Relaxed structures: MgZnTe2

Hydrostatic pressure was applied to MgZnTe2. The atoms and the lattice relaxed at each pressure.

MgZnTe2 (R3m), at 0.5 GPa, relaxed in PBEsol (Quantum ESPRESSO):
{"group": "R3m", "cell": {"a": 4.387, "c": 21.744}, "sites": [["Mg", "3a", 0, 0, 0.749], ["Te", "3a", 0, 0, 0.1295], ["Te", "3a", 0, 0, 0.6213], ["Zn", "3a", 0, 0, 0.2502]]}

MgZnTe2 (R3m), at 1 GPa, relaxed in PBEsol (Quantum ESPRESSO):
{"group": "R3m", "cell": {"a": 4.37, "c": 21.672}, "sites": [["Mg", "3a", 0, 0, 0.749], ["Te", "3a", 0, 0, 0.1295], ["Te", "3a", 0, 0, 0.6213], ["Zn", "3a", 0, 0, 0.2502]]}

MgZnTe2 (R3m), at 1.5 GPa, relaxed in PBEsol (Quantum ESPRESSO):
{"group": "R3m", "cell": {"a": 4.351, "c": 21.59}, "sites": [["Mg", "3a", 0, 0, 0.7489], ["Te", "3a", 0, 0, 0.1295], ["Te", "3a", 0, 0, 0.6213], ["Zn", "3a", 0, 0, 0.2503]]}
